Relaxed structures: BiTaO4

In BiTaO4, one Bi atom in 4 (site 2 of 2) was replaced by Zn or Mo. All runs used one cell of 24 atoms, in which the atoms and the lattice relaxed.

Zn substituting for Bi (site 2 of 2) in BiTaO4 (P-1), 1 in 4, spin-polarized, relaxed in PBEsol:
24
Lattice="5.453 0.0469 0.0157 -0.3761 7.6665 0.0998 0.0016 -1.5762 7.5421" pbc="T T T"
O 1.706 5.089 0.519
O 5.272 1.107 1.017
Bi 3.7 6.626 0.984
Ta 3.832 2.383 1.441
O 2.763 0.601 1.493
O 4.861 3.972 1.721
O 2.107 2.967 2.278
Ta 1.125 4.677 2.438
O -0.014 6.383 2.517
Bi 1.09 0.745 2.851
O 2.631 5.782 2.877
O 4.424 1.841 3.447
O 0.767 4.333 4.283
O 2.39 0.382 4.78
Bi 3.933 5.428 4.799
O 5.101 -0.211 5.232
Ta 3.951 1.436 5.288
O 2.978 3.163 5.454
O 0.162 2.239 5.994
Zn 1.333 -0.74 6.093
Ta 1.245 3.743 6.221
O 2.368 5.594 6.343
O -0.184 5.031 6.632
O 3.401 1.075 7.186

Mo substituting for Bi (site 2 of 2) in BiTaO4 (P-1), 1 in 4, spin-polarized, relaxed in PBEsol:
24
Lattice="5.3217 0.0805 0.0136 -0.3208 7.8627 -0.0076 -0.0105 -1.7244 7.3897" pbc="T T T"
O 1.6 5.168 0.319
Bi 3.686 6.492 0.625
O 0.166 1.346 0.936
O 2.75 0.514 1.047
Ta 3.852 2.386 1.458
O 4.724 4.05 1.557
O 2.137 3.066 2.209
Ta 1.16 4.737 2.217
O 0.046 6.536 2.302
O 2.633 5.857 2.669
Bi 1.249 0.585 2.826
O 4.207 1.592 3.306
O 0.554 4.437 4.031
Bi 3.969 6.105 4.517
O 2.679 -0.238 4.923
O 2.139 2.454 5.025
Ta 3.8 1.458 5.257
O 0.045 0.205 5.451
Ta 1.11 3.857 5.839
O 2.67 5.039 5.897
O 4.728 2.951 6.044
O 0.115 5.555 6.467
Mo 1.483 -0.535 6.721
O 3.062 0.929 7.091
